Relaxed structures: Ru8GeSi7

One point defect at a time was put into Ru8GeSi7: Si vacancy (site 1 of 5); Ge-on-Si antisite (site 1 of 5); Ru vacancy (next to 8 Si). The perfect cell has 32 atoms. Its lattice was held, and the atoms relaxed.

A neutral Si vacancy (site 1 of 5) in Ru8GeSi7 (P4/mmm), 32-atom cell, relaxed in r2SCAN:
{"group": "I4mm", "cell": {"a": 5.845, "c": 23.437}, "sites": [["Ge", "4b", 0, 0.5, 0.0008], ["Ru", "8c", 0.2472, 0.2472, 0.6886], ["Ru", "8c", 0.2475, 0.2475, 0.5634], ["Ru", "8c", 0.2497, 0.2497, 0.9358], ["Ru", "8c", 0.2498, 0.2498, 0.3119], ["Si", "2a", 0, 0, 0.0053], ["Si", "2a", 0, 0, 0.2458], ["Si", "2a", 0, 0, 0.3744], ["Si", "2a", 0, 0, 0.5053], ["Si", "2a", 0, 0, 0.6258], ["Si", "2a", 0, 0, 0.7461], ["Si", "2a", 0, 0, 0.8748], ["Si", "4b", 0, 0.5, 0.1258], ["Si", "4b", 0, 0.5, 0.2486], ["Si", "4b", 0, 0.5, 0.3739]]}

A neutral Si vacancy (site 1 of 5) in Ru8GeSi7 (P4/mmm), 32-atom cell, relaxed in PBEsol:
{"group": "I4mm", "cell": {"a": 5.838, "c": 23.42}, "sites": [["Ge", "4b", 0, 0.5, 0.0008], ["Ru", "8c", 0.2476, 0.2476, 0.6884], ["Ru", "8c", 0.2479, 0.2479, 0.5635], ["Ru", "8c", 0.2497, 0.2497, 0.9359], ["Ru", "8c", 0.2497, 0.2497, 0.3119], ["Si", "2a", 0, 0, 0.0051], ["Si", "2a", 0, 0, 0.2457], ["Si", "2a", 0, 0, 0.3744], ["Si", "2a", 0, 0, 0.505], ["Si", "2a", 0, 0, 0.6258], ["Si", "2a", 0, 0, 0.7463], ["Si", "2a", 0, 0, 0.8747], ["Si", "4b", 0, 0.5, 0.1258], ["Si", "4b", 0, 0.5, 0.2486], ["Si", "4b", 0, 0.5, 0.374]]}

A neutral Ge-on-Si antisite (site 1 of 5) in Ru8GeSi7 (P4/mmm), 32-atom cell, relaxed in r2SCAN:
{"group": "I4mm", "cell": {"a": 5.845, "c": 23.437}, "sites": [["Ge", "2a", 0, 0, 0.1255], ["Ge", "4b", 0, 0.5, 0.4998], ["Ru", "8c", 0.2479, 0.2479, 0.5633], ["Ru", "8c", 0.248, 0.248, 0.6887], ["Ru", "8c", 0.2499, 0.2499, 0.4358], ["Ru", "8c", 0.2499, 0.2499, 0.8123], ["Si", "2a", 0, 0, 0.2508], ["Si", "2a", 0, 0, 0.3744], ["Si", "2a", 0, 0, 0.5], ["Si", "2a", 0, 0, 0.6256], ["Si", "2a", 0, 0, 0.7501], ["Si", "2a", 0, 0, 0.8745], ["Si", "2a", 0, 0, 0.9991], ["Si", "4b", 0, 0.5, 0.1259], ["Si", "4b", 0, 0.5, 0.2502], ["Si", "4b", 0, 0.5, 0.3741]]}

A neutral Ge-on-Si antisite (site 1 of 5) in Ru8GeSi7 (P4/mmm), 32-atom cell, relaxed in PBEsol:
{"group": "I4mm", "cell": {"a": 5.838, "c": 23.42}, "sites": [["Ge", "2a", 0, 0, 0.1255], ["Ge", "4b", 0, 0.5, 0.4998], ["Ru", "8c", 0.2478, 0.2478, 0.5633], ["Ru", "8c", 0.248, 0.248, 0.6886], ["Ru", "8c", 0.2499, 0.2499, 0.4358], ["Ru", "8c", 0.2499, 0.2499, 0.8123], ["Si", "2a", 0, 0, 0.2507], ["Si", "2a", 0, 0, 0.3744], ["Si", "2a", 0, 0, 0.5], ["Si", "2a", 0, 0, 0.6256], ["Si", "2a", 0, 0, 0.7502], ["Si", "2a", 0, 0, 0.8745], ["Si", "2a", 0, 0, 0.9993], ["Si", "4b", 0, 0.5, 0.1258], ["Si", "4b", 0, 0.5, 0.2502], ["Si", "4b", 0, 0.5, 0.3742]]}

A neutral Ru vacancy (next to 8 Si) in Ru8GeSi7 (P4/mmm), 32-atom cell, relaxed in r2SCAN:
31
Lattice="-4.1333 4.1333 0 -4.1333 -4.1333 0 0 -4.1333 11.7183" pbc="T T T"
Si -2.067 -2.052 0.009
Ge -4.123 0 0.009
Ge -0.01 0 0.009
Si -2.067 2.052 0.009
Ru -4.133 -2.067 1.517
Ru -6.2 0 1.518
Ru -2.067 0 1.522
Ru -4.133 2.067 1.517
Si -4.076 -4.133 2.994
Si -2.067 -2.119 2.985
Si -6.2 -2.014 2.985
Si -4.191 0 2.994
Ru -4.133 -2.067 4.405
Ru -2.067 0 4.406
Ru -4.133 2.067 4.405
Si -4.073 -4.133 5.816
Si -2.067 -2.126 5.817
Si -6.2 -2.007 5.817
Si -4.194 0 5.816
Ru -4.133 -6.2 7.301
Ru -6.2 -4.133 7.294
Ru -2.067 -4.133 7.3
Ru -4.133 -2.067 7.301
Si -4.148 -4.133 8.757
Si -6.2 -2.082 8.764
Si -2.067 -2.052 8.764
Si -4.119 0 8.757
Ru -4.133 -6.2 10.216
Ru -6.2 -4.133 10.222
Ru -2.067 -4.133 10.21
Ru -4.133 -2.067 10.216

A neutral Ru vacancy (next to 8 Si) in Ru8GeSi7 (P4/mmm), 32-atom cell, relaxed in PBEsol:
31
Lattice="-4.1281 4.1281 0 -4.1281 -4.1281 0 0 -4.1281 11.71" pbc="T T T"
Si -2.064 -2.051 0.008
Ge -4.118 0 0.008
Ge -0.01 0 0.008
Si -2.064 2.051 0.008
Ru -4.128 -2.064 1.516
Ru -6.192 0 1.517
Ru -2.064 0 1.52
Ru -4.128 2.064 1.516
Si -4.074 -4.128 2.987
Si -2.064 -2.113 2.98
Si -6.192 -2.015 2.98
Si -4.182 0 2.987
Ru -4.128 -2.064 4.402
Ru -2.064 0 4.403
Ru -4.128 2.064 4.402
Si -4.072 -4.128 5.815
Si -2.064 -2.119 5.815
Si -6.192 -2.009 5.815
Si -4.184 0 5.815
Ru -4.128 -6.192 7.295
Ru -6.192 -4.128 7.289
Ru -2.064 -4.128 7.294
Ru -4.128 -2.064 7.295
Si -4.142 -4.128 8.753
Si -6.192 -2.078 8.759
Si -2.064 -2.05 8.759
Si -4.115 0 8.753
Ru -4.128 -6.192 10.209
Ru -6.192 -4.128 10.218
Ru -2.064 -4.128 10.202
Ru -4.128 -2.064 10.209
